Computed properties of Rh4NiRuAl6 (I4/mmm)

This crystal was derived from Rh2NiAl3 (P4/mmm) by replacing 50% of the Ni by Pt in an ordered pattern, then replacing Pt by Ru.

The geometry is from r2SCAN (our DFT code, 500 eV cutoff) under symmetry constraints. Values from the hybrid HSE03 (our DFT code) and PBEsol (our DFT code) follow a separate relaxation.

Computing times, on virtual CPUs of a shared AMD EPYC server
Method | k-points | One run
r2SCAN (our DFT code) | 8×8×8 | 76 s on 1 CPU
PBEsol (our DFT code) | 8×8×8 | 56 s on 1 CPU
TPSS (VASP) | 8×8×8 | not given
HSE03 (our DFT code) | 8×8×8 | 56 s on 12 CPUs
One run is the wall time to compute the 12-atom cell from scratch, at fixed geometry with those k-points, plus any analysis of its bands, orbitals and charges, which differs between methods.

The properties listed below are for a state with no moment on Ni. HSE03 tends to make a metal's bands too wide and its moments too large, so a GGA is often nearer to measurement. HSE03 is the screened hybrid HSE with about the range that was first printed for it, which is shorter than HSE06's. The density of states is a broadened average over interpolated bands, and can be 20% or more from the value at the Fermi level itself.

The crystal is tetragonal (I4/mmm). Its primitive cell in extended XYZ format, in Å:
12
Lattice="-2.9553 2.9553 0 -2.9553 -2.9553 0 2.9553 0 8.9133" pbc="T T T"
Al -1.478 -1.478 4.457
Al -1.478 1.478 4.457
Al -1.478 -1.478 1.447
Al -1.478 1.478 1.447
Al -1.478 -1.478 7.466
Al -1.478 1.478 7.466
Ru 0 0 0
Ni -2.955 0 0
Rh 0 0 2.952
Rh -2.955 0 2.968
Rh 0 0 5.946
Rh -2.955 0 5.962

Formation energy (eV/atom): r2SCAN gives −1.029, PBEsol gives −0.959
Volume per atom (Å³): r2SCAN gives 12.97, HSE03 gives 12.89, PBEsol gives 12.91
Bulk modulus (GPa): PBEsol gives 207
Density of states within 0.4 eV of E_F (states/eV per atom): r2SCAN gives 0.29, HSE03 gives 0.23, PBEsol gives 0.31
Shear modulus (GPa): PBEsol gives 106
Debye temperature from elasticity (K): PBEsol gives 519

It has no band gap in r2SCAN. It has none in HSE03 either.

At 0 K, r2SCAN finds no imaginary vibration at the zone centre.